Relaxed structures: GaAl5As6

Films of GaAl5As6 with (100) faces were cut to different thicknesses. Each has the bulk's composition, and bare surfaces. Indices refer to the conventional cell of the ordered crystal (C2/m). On the hexagonal axes of the simpler crystal in which Al and Ga aren't told apart, (100) is of the type {10-12}. The in-plane lattice was held at the bulk's, and all atoms relaxed.

The (100) surface of GaAl5As6 (C2/m), 6.7 Å film, relaxed in PBE:
12
Lattice="3.7818 0 0 0 8.937 0 0 0 18.2081" pbc="T T F"
As 0 2.301 6.572
Al 1.891 0.531 6.972
As 0 7.586 7.03
Al 0 4.946 7.052
As 1.891 4.668 8.66
Al 0 2.818 9.104
Ga 1.891 7.286 9.104
As 1.891 0.967 9.548
Al 0 0.689 11.156
Al 1.891 5.104 11.236
As 0 6.986 11.178
As 0 3.334 11.636

The (100) surface of GaAl5As6 (C2/m), 13.4 Å film, relaxed in PBE:
24
Lattice="3.7818 0 0 0 8.937 0 0 0 24.8861" pbc="T T F"
As 0 2.401 6.455
As 0 7.627 6.925
Al 1.891 0.76 7.001
Al 0 4.958 7.18
As 1.891 4.685 8.79
Ga 1.891 7.406 8.839
Al 0 2.661 9.034
As 1.891 0.97 9.6
As 0 7.123 10.932
Al 1.891 5.414 11.356
Al 0 0.752 11.491
As 0 3.424 11.563
As 1.891 0.56 13.323
Al 1.891 3.232 13.395
Al 0 7.507 13.53
As 1.891 5.798 13.954
As 0 3.014 15.286
Al 1.891 1.323 15.852
Ga 0 5.515 16.047
As 0 8.236 16.096
Al 1.891 7.963 17.706
Al 0 3.224 17.885
As 1.891 5.294 17.961
As 1.891 1.583 18.431

The (100) surface of GaAl5As6 (C2/m), 20.0 Å film, relaxed in PBE:
36
Lattice="3.7818 0 0 0 8.937 0 0 0 31.5642" pbc="T T F"
As 0 2.364 6.43
Al 1.891 0.747 6.996
As 0 7.582 6.98
Al 0 4.916 7.183
As 1.891 4.611 8.806
Ga 1.891 7.368 8.881
Al 0 2.647 9.017
As 1.891 0.955 9.576
As 0 7.076 10.975
Al 1.891 5.332 11.331
Al 0 0.751 11.414
As 0 3.394 11.655
As 1.891 0.558 13.243
Al 1.891 3.212 13.521
Al 0 7.656 13.566
As 1.891 5.835 13.902
As 0 2.98 15.401
Al 1.891 1.166 15.782
Ga 0 5.635 15.782
As 0 8.29 16.163
As 1.891 5.435 17.662
Al 0 3.614 17.998
Al 1.891 8.058 18.043
As 1.891 1.775 18.321
As 0 7.876 19.909
Al 0 1.582 20.15
Al 1.891 5.938 20.233
As 0 4.194 20.59
As 1.891 1.378 21.988
Al 0 8.623 22.547
Ga 1.891 3.902 22.683
As 1.891 6.659 22.758
Al 0 6.354 24.381
Al 1.891 1.586 24.569
As 0 3.688 24.585
As 0 8.906 25.134
